Computed properties of HfTi3W4As8 (Cm)

HfTi3W4As8 was derived from TiMoAs2 (Pmc21) by replacing Mo by W, then replacing 25% of the Ti by Hf in an ordered pattern.

Method
Structure relaxed by r2SCAN in the program VASP. Relaxed separately: PBEsol (GPAW) and the machine-learned potential PET-OMAD-S.

Computing times, on virtual CPUs of a shared Intel Xeon server
Method | k-points | One run
r2SCAN (VASP) | 5×5×5 | not given
PBEsol (GPAW) | 5×5×5 | 3 min on 8 CPUs
MGGAC (VASP) | 5×5×5 | not given
PET-OMAD-S | n/a | under 1 s on 1 CPU
One run is the wall time to compute the 16-atom cell from scratch, at fixed geometry with those k-points, plus any analysis of its bands, orbitals and charges, which differs between methods.

The density of states is a broadened average over interpolated bands, and can be 20% or more from the value at the Fermi level itself.

Structure
data_HfTi3W4As8
_symmetry_space_group_name_H-M 'Cm'
_symmetry_Int_Tables_number 8
_cell_length_a 12.313
_cell_length_b 6.884
_cell_length_c 8.895
_cell_angle_alpha 90
_cell_angle_beta 133.65
_cell_angle_gamma 90
loop_
_atom_site_label
_atom_site_fract_x
_atom_site_fract_y
_atom_site_fract_z
Hf1 0.0327 0 0.0635
Ti1 0.5343 0 0.069
Ti2 0.7145 0 0.9299
Ti3 0.2162 0 0.9335
As1 0.5108 0 0.3268
As2 0.0124 0 0.3326
As3 0.4332 0 0.673
As4 0.9346 0 0.6686
As5 0.2444 0.2545 0.1838
As6 0.3056 0.2459 0.8171
W1 0.2129 0.2518 0.4383
W2 0.0246 0.2528 0.5624

Properties
Property | r2SCAN | PBEsol | PET-OMAD-S
Formation energy (eV/atom) | −0.520 | −0.500 | −0.483
Volume per atom (Å³) | 17.05 | 16.62 | 16.65
Bulk modulus (GPa) | n/a | n/a | 147
Density of states within 0.4 eV of E_F (states/eV per atom) | 0.40 | 0.43 | n/a

It has no band gap in r2SCAN, and the states at the Fermi level are mainly W d and Ti d.

Stability
At 0 K, PET-OMAD-S finds no imaginary vibration in a supercell of 64 atoms. Its r2SCAN energy of mixing from TiWAs2 and HfWAs2 in the Pmc21 structure is +6 meV/atom.